Relaxed structures: Y3CuSiS7

In Y3CuSiS7, one S atom in 28 (site 1 of 3) was replaced by Cl, Se or Te. All runs used one cell of 48 atoms, in which the atoms and the lattice relaxed.

Y3CuSiS7 (P63), relaxed in r2SCAN:
{"group": "P6_3", "cell": {"a": 9.888, "c": 5.702}, "sites": [["Cu", "2a", 0, 0, 0.457], ["S", "2b", "1/3", "2/3", 0.2218], ["S", "6c", 0.094, 0.2565, 0.4724], ["S", "6c", 0.1072, 0.5835, 0.7385], ["Si", "2b", "1/3", "2/3", 0.5901], ["Y", "6c", 0.129, 0.3574, 0.0009]]}

Y3CuSiS7 (P63), relaxed in PBEsol:
{"group": "P6_3", "cell": {"a": 9.777, "c": 5.6}, "sites": [["Cu", "2a", 0, 0, 0.4657], ["S", "2b", "1/3", "2/3", 0.21], ["S", "6c", 0.093, 0.2581, 0.4796], ["S", "6c", 0.1043, 0.5832, 0.7365], ["Si", "2b", "1/3", "2/3", 0.5852], ["Y", "6c", 0.1276, 0.357, 0.9984]]}

Cl substituting for S (site 1 of 3) in Y3CuSiS7 (P63), 1 in 28, relaxed in r2SCAN:
{"group": "P3", "cell": {"a": 9.98, "c": 11.244}, "sites": [["Cl", "1b", "1/3", "2/3", 0.1193], ["Cu", "1a", 0, 0, 0.2318], ["Cu", "1a", 0, 0, 0.4821], ["Cu", "1a", 0, 0, 0.7334], ["Cu", "1a", 0, 0, 0.9826], ["S", "1b", "1/3", "2/3", 0.6106], ["S", "1c", "2/3", "1/3", 0.3574], ["S", "1c", "2/3", "1/3", 0.8573], ["S", "3d", 0.0877, 0.2541, 0.7399], ["S", "3d", 0.0903, 0.2554, 0.2368], ["S", "3d", 0.1071, 0.5846, 0.3687], ["S", "3d", 0.1111, 0.5893, 0.873], ["S", "3d", 0.2539, 0.1685, 0.9883], ["S", "3d", 0.2542, 0.1659, 0.4886], ["S", "3d", 0.5215, 0.1092, 0.6175], ["S", "3d", 0.5219, 0.1091, 0.1171], ["Si", "1b", "1/3", "2/3", 0.3097], ["Si", "1b", "1/3", "2/3", 0.7965], ["Si", "1c", "2/3", "1/3", 0.0428], ["Si", "1c", "2/3", "1/3", 0.5433], ["Y", "3d", 0.1118, 0.3444, 0.9909], ["Y", "3d", 0.1214, 0.3524, 0.5001], ["Y", "3d", 0.3544, 0.2292, 0.2462], ["Y", "3d", 0.3562, 0.2338, 0.7467]]}

Cl substituting for S (site 1 of 3) in Y3CuSiS7 (P63), 1 in 28, relaxed in PBEsol:
{"group": "P3", "cell": {"a": 9.852, "c": 11.079}, "sites": [["Cl", "1b", "1/3", "2/3", 0.114], ["Cu", "1a", 0, 0, 0.234], ["Cu", "1a", 0, 0, 0.4842], ["Cu", "1a", 0, 0, 0.7351], ["Cu", "1a", 0, 0, 0.9845], ["S", "1b", "1/3", "2/3", 0.6051], ["S", "1c", "2/3", "1/3", 0.3526], ["S", "1c", "2/3", "1/3", 0.8523], ["S", "3d", 0.0881, 0.256, 0.7416], ["S", "3d", 0.0905, 0.2572, 0.2395], ["S", "3d", 0.1034, 0.5835, 0.368], ["S", "3d", 0.1079, 0.5884, 0.8724], ["S", "3d", 0.2557, 0.1701, 0.9906], ["S", "3d", 0.2562, 0.1674, 0.4907], ["S", "3d", 0.5194, 0.1058, 0.6172], ["S", "3d", 0.5199, 0.106, 0.1168], ["Si", "1b", "1/3", "2/3", 0.3079], ["Si", "1b", "1/3", "2/3", 0.7942], ["Si", "1c", "2/3", "1/3", 0.0408], ["Si", "1c", "2/3", "1/3", 0.5417], ["Y", "3d", 0.1124, 0.3455, 0.9919], ["Y", "3d", 0.1217, 0.3527, 0.4994], ["Y", "3d", 0.3546, 0.2295, 0.2462], ["Y", "3d", 0.3559, 0.2335, 0.7465]]}

Se substituting for S (site 1 of 3) in Y3CuSiS7 (P63), 1 in 28, relaxed in r2SCAN:
{"group": "P3", "cell": {"a": 9.896, "c": 11.457}, "sites": [["Cu", "1a", 0, 0, 0.2282], ["Cu", "1a", 0, 0, 0.4774], ["Cu", "1a", 0, 0, 0.7277], ["Cu", "1a", 0, 0, 0.9776], ["S", "1b", "1/3", "2/3", 0.6113], ["S", "1c", "2/3", "1/3", 0.3615], ["S", "1c", "2/3", "1/3", 0.862], ["S", "3d", 0.0935, 0.256, 0.736], ["S", "3d", 0.0941, 0.2563, 0.2349], ["S", "3d", 0.106, 0.5833, 0.373], ["S", "3d", 0.107, 0.5836, 0.8676], ["S", "3d", 0.2562, 0.1621, 0.4858], ["S", "3d", 0.2563, 0.1633, 0.985], ["S", "3d", 0.5235, 0.108, 0.6198], ["S", "3d", 0.5235, 0.1073, 0.1193], ["Se", "1b", "1/3", "2/3", 0.1088], ["Si", "1b", "1/3", "2/3", 0.3031], ["Si", "1b", "1/3", "2/3", 0.7944], ["Si", "1c", "2/3", "1/3", 0.0457], ["Si", "1c", "2/3", "1/3", 0.545], ["Y", "3d", 0.1263, 0.3544, 0.9977], ["Y", "3d", 0.1284, 0.3566, 0.5021], ["Y", "3d", 0.3568, 0.2278, 0.2504], ["Y", "3d", 0.3579, 0.2294, 0.7504]]}

Se substituting for S (site 1 of 3) in Y3CuSiS7 (P63), 1 in 28, relaxed in PBEsol:
{"group": "P3", "cell": {"a": 9.791, "c": 11.241}, "sites": [["Cu", "1a", 0, 0, 0.2332], ["Cu", "1a", 0, 0, 0.4823], ["Cu", "1a", 0, 0, 0.7323], ["Cu", "1a", 0, 0, 0.9826], ["S", "1b", "1/3", "2/3", 0.6052], ["S", "1c", "2/3", "1/3", 0.3553], ["S", "1c", "2/3", "1/3", 0.8559], ["S", "3d", 0.092, 0.2575, 0.7395], ["S", "3d", 0.0926, 0.2578, 0.239], ["S", "3d", 0.103, 0.5833, 0.372], ["S", "3d", 0.1043, 0.5837, 0.8667], ["S", "3d", 0.2577, 0.1651, 0.4896], ["S", "3d", 0.2577, 0.1664, 0.989], ["S", "3d", 0.5207, 0.1044, 0.1182], ["S", "3d", 0.5207, 0.1052, 0.6187], ["Se", "1b", "1/3", "2/3", 0.1032], ["Si", "1b", "1/3", "2/3", 0.3009], ["Si", "1b", "1/3", "2/3", 0.7919], ["Si", "1c", "2/3", "1/3", 0.0431], ["Si", "1c", "2/3", "1/3", 0.5424], ["Y", "3d", 0.1239, 0.3536, 0.9962], ["Y", "3d", 0.1266, 0.3561, 0.5003], ["Y", "3d", 0.3564, 0.2294, 0.2488], ["Y", "3d", 0.3573, 0.2306, 0.7488]]}

Te substituting for S (site 1 of 3) in Y3CuSiS7 (P63), 1 in 28, relaxed in r2SCAN:
{"group": "P3", "cell": {"a": 9.917, "c": 11.562}, "sites": [["Cu", "1a", 0, 0, 0.2275], ["Cu", "1a", 0, 0, 0.4753], ["Cu", "1a", 0, 0, 0.7261], ["Cu", "1a", 0, 0, 0.9758], ["S", "1b", "1/3", "2/3", 0.6121], ["S", "1c", "2/3", "1/3", 0.3628], ["S", "1c", "2/3", "1/3", 0.8641], ["S", "3d", 0.0925, 0.2551, 0.7354], ["S", "3d", 0.0941, 0.2556, 0.2323], ["S", "3d", 0.1043, 0.5831, 0.38], ["S", "3d", 0.1069, 0.5836, 0.8647], ["S", "3d", 0.2557, 0.1614, 0.4848], ["S", "3d", 0.2559, 0.165, 0.9825], ["S", "3d", 0.5231, 0.1095, 0.6209], ["S", "3d", 0.5232, 0.1076, 0.1196], ["Si", "1b", "1/3", "2/3", 0.3167], ["Si", "1b", "1/3", "2/3", 0.793], ["Si", "1c", "2/3", "1/3", 0.047], ["Si", "1c", "2/3", "1/3", 0.545], ["Te", "1b", "1/3", "2/3", 0.1083], ["Y", "3d", 0.1211, 0.3489, 0.9923], ["Y", "3d", 0.1275, 0.3553, 0.505], ["Y", "3d", 0.3556, 0.2267, 0.2504], ["Y", "3d", 0.3589, 0.2313, 0.7503]]}

Te substituting for S (site 1 of 3) in Y3CuSiS7 (P63), 1 in 28, relaxed in PBEsol:
{"group": "P3", "cell": {"a": 9.817, "c": 11.318}, "sites": [["Cu", "1a", 0, 0, 0.2341], ["Cu", "1a", 0, 0, 0.4815], ["Cu", "1a", 0, 0, 0.7314], ["Cu", "1a", 0, 0, 0.9823], ["S", "1b", "1/3", "2/3", 0.6054], ["S", "1c", "2/3", "1/3", 0.3558], ["S", "1c", "2/3", "1/3", 0.8573], ["S", "3d", 0.0903, 0.2563, 0.7389], ["S", "3d", 0.0915, 0.257, 0.2377], ["S", "3d", 0.101, 0.5837, 0.3786], ["S", "3d", 0.1045, 0.5845, 0.8637], ["S", "3d", 0.2571, 0.1691, 0.9875], ["S", "3d", 0.2571, 0.1651, 0.4894], ["S", "3d", 0.5199, 0.1049, 0.118], ["S", "3d", 0.5202, 0.1069, 0.6195], ["Si", "1b", "1/3", "2/3", 0.3149], ["Si", "1b", "1/3", "2/3", 0.7902], ["Si", "1c", "2/3", "1/3", 0.0439], ["Si", "1c", "2/3", "1/3", 0.542], ["Te", "1b", "1/3", "2/3", 0.103], ["Y", "3d", 0.1171, 0.3477, 0.9907], ["Y", "3d", 0.1247, 0.3545, 0.5021], ["Y", "3d", 0.3552, 0.2295, 0.2483], ["Y", "3d", 0.3579, 0.2328, 0.7479]]}
